Relaxed structures: TiPt7

In TiPt7, one Ti atom in 4 was replaced by Mg, Nb or Ta. All runs used one cell of 32 atoms, in which the atoms and the lattice relaxed.

TiPt7 (C2/m), relaxed in r2SCAN:
{"group": "C2/m", "cell": {"a": 5.548, "b": 5.547, "c": 8.364, "beta": 109.34}, "sites": [["Pt", "2b", 0, 0.5, 0], ["Pt", "4i", 0.246, 0.5, 0.492], ["Pt", "8j", 0.13, 0.25, 0.7597], ["Ti", "2a", 0, 0, 0]]}

TiPt7 (C2/m), relaxed in PBEsol:
{"group": "C2/m", "cell": {"a": 5.515, "b": 5.515, "c": 8.318, "beta": 109.34}, "sites": [["Pt", "2b", 0, 0.5, 0], ["Pt", "4i", 0.2464, 0.5, 0.4928], ["Pt", "8j", 0.1295, 0.25, 0.7588], ["Ti", "2a", 0, 0, 0]]}

TiPt7 (C2/m), relaxed in HSE06:
{"group": "C2/m", "cell": {"a": 5.537, "b": 5.536, "c": 8.321, "beta": 109.41}, "sites": [["Pt", "2b", 0, 0.5, 0], ["Pt", "4i", 0.2461, 0.5, 0.4921], ["Pt", "8j", 0.1304, 0.25, 0.7604], ["Ti", "2a", 0, 0, 0]]}

Mg substituting for Ti in TiPt7 (C2/m), 1 in 4, relaxed in r2SCAN:
{"group": "C2/m", "cell": {"a": 11.087, "b": 11.083, "c": 8.375, "beta": 109.29}, "sites": [["Mg", "2a", 0, 0, 0], ["Pt", "4g", 0, 0.2514, 0], ["Pt", "4i", 0.1268, 0.5, 0.509], ["Pt", "4i", 0.1272, 0, 0.5072], ["Pt", "4i", 0.2488, 0.5, 0.0009], ["Pt", "8j", 0.065, 0.3752, 0.7601], ["Pt", "8j", 0.0655, 0.1265, 0.7567], ["Pt", "8j", 0.1227, 0.2504, 0.4906], ["Pt", "8j", 0.1849, 0.3751, 0.2411], ["Pt", "8j", 0.1868, 0.1261, 0.242], ["Ti", "2b", 0, 0.5, 0], ["Ti", "4e", 0.25, 0.25, 0]]}

Mg substituting for Ti in TiPt7 (C2/m), 1 in 4, relaxed in PBEsol:
{"group": "C2/m", "cell": {"a": 11.024, "b": 11.02, "c": 8.329, "beta": 109.29}, "sites": [["Mg", "2a", 0, 0, 0], ["Pt", "4g", 0, 0.2517, 0], ["Pt", "4i", 0.1266, 0.5, 0.508], ["Pt", "4i", 0.127, 0, 0.5063], ["Pt", "4i", 0.2485, 0.5, 0.0008], ["Pt", "8j", 0.0648, 0.3752, 0.7592], ["Pt", "8j", 0.0652, 0.1265, 0.7559], ["Pt", "8j", 0.123, 0.2504, 0.4917], ["Pt", "8j", 0.1851, 0.3751, 0.2419], ["Pt", "8j", 0.1871, 0.1262, 0.2429], ["Ti", "2b", 0, 0.5, 0], ["Ti", "4e", 0.25, 0.25, 0]]}

Mg substituting for Ti in TiPt7 (C2/m), 1 in 4, relaxed in HSE06:
{"group": "C2/m", "cell": {"a": 11.064, "b": 11.059, "c": 8.333, "beta": 109.35}, "sites": [["Mg", "2a", 0, 0, 0], ["Pt", "4g", 0, 0.2513, 0], ["Pt", "4i", 0.1268, 0.5, 0.5088], ["Pt", "4i", 0.1271, 0, 0.5072], ["Pt", "4i", 0.2488, 0.5, 0.0009], ["Pt", "8j", 0.0652, 0.3753, 0.7609], ["Pt", "8j", 0.0658, 0.1267, 0.7574], ["Pt", "8j", 0.1227, 0.2504, 0.4907], ["Pt", "8j", 0.1846, 0.3751, 0.2403], ["Pt", "8j", 0.1868, 0.1263, 0.2412], ["Ti", "2b", 0, 0.5, 0], ["Ti", "4e", 0.25, 0.25, 0]]}

Nb substituting for Ti in TiPt7 (C2/m), 1 in 4, relaxed in r2SCAN:
{"group": "C2/m", "cell": {"a": 11.123, "b": 11.121, "c": 8.37, "beta": 109.39}, "sites": [["Nb", "2a", 0, 0, 0], ["Pt", "4g", 0, 0.2501, 0], ["Pt", "4i", 0.1267, 0.5, 0.5075], ["Pt", "4i", 0.1272, 0, 0.5079], ["Pt", "4i", 0.2498, 0.5, 0.9996], ["Pt", "8j", 0.0646, 0.3753, 0.7597], ["Pt", "8j", 0.0655, 0.1256, 0.7587], ["Pt", "8j", 0.1231, 0.2502, 0.4923], ["Pt", "8j", 0.1847, 0.3754, 0.2399], ["Pt", "8j", 0.186, 0.1257, 0.2417], ["Ti", "2b", 0, 0.5, 0], ["Ti", "4e", 0.25, 0.25, 0]]}

Nb substituting for Ti in TiPt7 (C2/m), 1 in 4, relaxed in PBEsol:
{"group": "C2/m", "cell": {"a": 11.056, "b": 11.055, "c": 8.327, "beta": 109.37}, "sites": [["Nb", "2a", 0, 0, 0], ["Pt", "4g", 0, 0.2501, 0], ["Pt", "4i", 0.1265, 0.5, 0.5068], ["Pt", "4i", 0.127, 0, 0.5071], ["Pt", "4i", 0.2498, 0.5, 0.9996], ["Pt", "8j", 0.0645, 0.3753, 0.7588], ["Pt", "8j", 0.0653, 0.1256, 0.7579], ["Pt", "8j", 0.1233, 0.2502, 0.493], ["Pt", "8j", 0.1849, 0.3754, 0.2408], ["Pt", "8j", 0.1861, 0.1257, 0.2424], ["Ti", "2b", 0, 0.5, 0], ["Ti", "4e", 0.25, 0.25, 0]]}

Nb substituting for Ti in TiPt7 (C2/m), 1 in 4, relaxed in HSE06:
{"group": "C2/m", "cell": {"a": 11.103, "b": 11.101, "c": 8.324, "beta": 109.47}, "sites": [["Nb", "2a", 0, 0, 0], ["Pt", "4g", 0, 0.2497, 0], ["Pt", "4i", 0.1266, 0.5, 0.5072], ["Pt", "4i", 0.1271, 0, 0.5076], ["Pt", "4i", 0.2498, 0, 0.0003], ["Pt", "8j", 0.0649, 0.3753, 0.7606], ["Pt", "8j", 0.0656, 0.1255, 0.7594], ["Pt", "8j", 0.1232, 0.2502, 0.4926], ["Pt", "8j", 0.1845, 0.3754, 0.2391], ["Pt", "8j", 0.1857, 0.1256, 0.241], ["Ti", "2b", 0, 0.5, 0], ["Ti", "4e", 0.25, 0.25, 0]]}

Ta substituting for Ti in TiPt7 (C2/m), 1 in 4, relaxed in r2SCAN:
{"group": "C2/m", "cell": {"a": 11.122, "b": 11.12, "c": 8.371, "beta": 109.39}, "sites": [["Pt", "4g", 0, 0.2502, 0], ["Pt", "4i", 0.1267, 0.5, 0.5074], ["Pt", "4i", 0.1272, 0, 0.5082], ["Pt", "4i", 0.2497, 0.5, 0.9998], ["Pt", "8j", 0.0648, 0.3752, 0.7596], ["Pt", "8j", 0.0653, 0.1254, 0.759], ["Pt", "8j", 0.1231, 0.2502, 0.4922], ["Pt", "8j", 0.1848, 0.3753, 0.2401], ["Pt", "8j", 0.1857, 0.1254, 0.2413], ["Ta", "2a", 0, 0, 0], ["Ti", "2b", 0, 0.5, 0], ["Ti", "4e", 0.25, 0.25, 0]]}

Ta substituting for Ti in TiPt7 (C2/m), 1 in 4, relaxed in PBEsol:
{"group": "C2/m", "cell": {"a": 11.056, "b": 11.055, "c": 8.328, "beta": 109.37}, "sites": [["Pt", "4g", 0, 0.2504, 0], ["Pt", "4i", 0.1265, 0.5, 0.5067], ["Pt", "4i", 0.127, 0, 0.5073], ["Pt", "4i", 0.2496, 0.5, 0.9998], ["Pt", "8j", 0.0645, 0.3752, 0.7587], ["Pt", "8j", 0.0652, 0.1255, 0.7581], ["Pt", "8j", 0.1232, 0.2502, 0.4929], ["Pt", "8j", 0.185, 0.3753, 0.241], ["Pt", "8j", 0.186, 0.1255, 0.2422], ["Ta", "2a", 0, 0, 0], ["Ti", "2b", 0, 0.5, 0], ["Ti", "4e", 0.25, 0.25, 0]]}

Ta substituting for Ti in TiPt7 (C2/m), 1 in 4, relaxed in HSE06:
{"group": "C2/m", "cell": {"a": 11.105, "b": 11.103, "c": 8.325, "beta": 109.47}, "sites": [["Pt", "4g", 0, 0.25, 0], ["Pt", "4i", 0.1265, 0.5, 0.5071], ["Pt", "4i", 0.1272, 0, 0.5078], ["Pt", "4i", 0.25, 0.5, 0.9998], ["Pt", "8j", 0.0649, 0.3752, 0.7605], ["Pt", "8j", 0.0655, 0.1255, 0.7595], ["Pt", "8j", 0.1231, 0.2503, 0.4925], ["Pt", "8j", 0.1846, 0.3753, 0.2393], ["Pt", "8j", 0.1856, 0.1255, 0.2408], ["Ta", "2a", 0, 0, 0], ["Ti", "2b", 0, 0.5, 0], ["Ti", "4e", 0.25, 0.25, 0]]}
